Relaxed structures: Ti5Sn3

In Ti5Sn3, every Sn atom was replaced by As, In or Pb. Each began in the structure of Ti5Sn3, and the atoms and the lattice relaxed within its symmetry.

Ti5Sn3 (P63/mcm), relaxed in r2SCAN (VASP):
{"group": "P6_3/mcm", "cell": {"a": 8.046, "c": 5.427}, "sites": [["Sn", "6g", 0, 0.3916, 0.75], ["Ti", "4d", "1/3", "2/3", 0], ["Ti", "6g", 0, 0.2432, 0.25]]}

Ti5Sn3 (P63/mcm), relaxed in SOGGA (VASP):
{"group": "P6_3/mcm", "cell": {"a": 7.96, "c": 5.359}, "sites": [["Sn", "6g", 0, 0.3924, 0.75], ["Ti", "4d", "1/3", "2/3", 0], ["Ti", "6g", 0, 0.2428, 0.25]]}

Ti5As3 (P63/mcm), relaxed in r2SCAN (VASP):
{"group": "P6_3/mcm", "cell": {"a": 7.524, "c": 5.177}, "sites": [["As", "6g", 0, 0.383, 0.75], ["Ti", "4d", "1/3", "2/3", 0], ["Ti", "6g", 0, 0.2574, 0.25]]}

Ti5As3 (P63/mcm), relaxed in PBEsol (GPAW):
{"group": "P6_3/mcm", "cell": {"a": 7.458, "c": 5.127}, "sites": [["As", "6g", 0, 0.3849, 0.75], ["Ti", "4d", "1/3", "2/3", 0], ["Ti", "6g", 0, 0.2556, 0.25]]}

Ti5As3 (P63/mcm), relaxed in SOGGA (VASP):
{"group": "P6_3/mcm", "cell": {"a": 7.434, "c": 5.108}, "sites": [["As", "6g", 0, 0.3859, 0.75], ["Ti", "4d", "1/3", "2/3", 0], ["Ti", "6g", 0, 0.2549, 0.25]]}

Ti5In3 (P63/mcm), relaxed in PBEsol (GPAW):
{"group": "P6_3/mcm", "cell": {"a": 7.988, "c": 5.366}, "sites": [["In", "6g", 0, 0.3962, 0.75], ["Ti", "4d", "1/3", "2/3", 0], ["Ti", "6g", 0, 0.2273, 0.25]]}

Ti5In3 (P63/mcm), relaxed in SOGGA (VASP):
{"group": "P6_3/mcm", "cell": {"a": 7.985, "c": 5.358}, "sites": [["In", "6g", 0, 0.3966, 0.75], ["Ti", "4d", "1/3", "2/3", 0], ["Ti", "6g", 0, 0.2276, 0.25]]}

Ti5Pb3 (P63/mcm), relaxed in PBEsol (GPAW):
{"group": "P6_3/mcm", "cell": {"a": 8.095, "c": 5.467}, "sites": [["Pb", "6g", 0, 0.39, 0.75], ["Ti", "4d", "1/3", "2/3", 0], ["Ti", "6g", 0, 0.2422, 0.25]]}

Ti5Pb3 (P63/mcm), relaxed in SOGGA (VASP):
{"group": "P6_3/mcm", "cell": {"a": 8.082, "c": 5.456}, "sites": [["Pb", "6g", 0, 0.3907, 0.75], ["Ti", "4d", "1/3", "2/3", 0], ["Ti", "6g", 0, 0.2419, 0.25]]}

Ti5Pb3 (P63/mcm), held on the lattice of Ti5Sn3, relaxed in r2SCAN (VASP):
{"group": "P6_3/mcm", "cell": {"a": 8.046, "c": 5.428}, "sites": [["Pb", "6g", 0, 0.3911, 0.75], ["Ti", "4d", "1/3", "2/3", 0], ["Ti", "6g", 0, 0.2382, 0.25]]}

Ti5Pb3 (P63/mcm), held on the lattice of Ti5Sn3, relaxed in PBEsol (GPAW):
{"group": "P6_3/mcm", "cell": {"a": 7.97, "c": 5.371}, "sites": [["Pb", "6g", 0, 0.3912, 0.75], ["Ti", "4d", "1/3", "2/3", 0], ["Ti", "6g", 0, 0.2386, 0.25]]}

Ti5Pb3 (P63/mcm), held on the lattice of Ti5Sn3, relaxed in SOGGA (VASP):
{"group": "P6_3/mcm", "cell": {"a": 7.96, "c": 5.36}, "sites": [["Pb", "6g", 0, 0.3917, 0.75], ["Ti", "4d", "1/3", "2/3", 0], ["Ti", "6g", 0, 0.2386, 0.25]]}
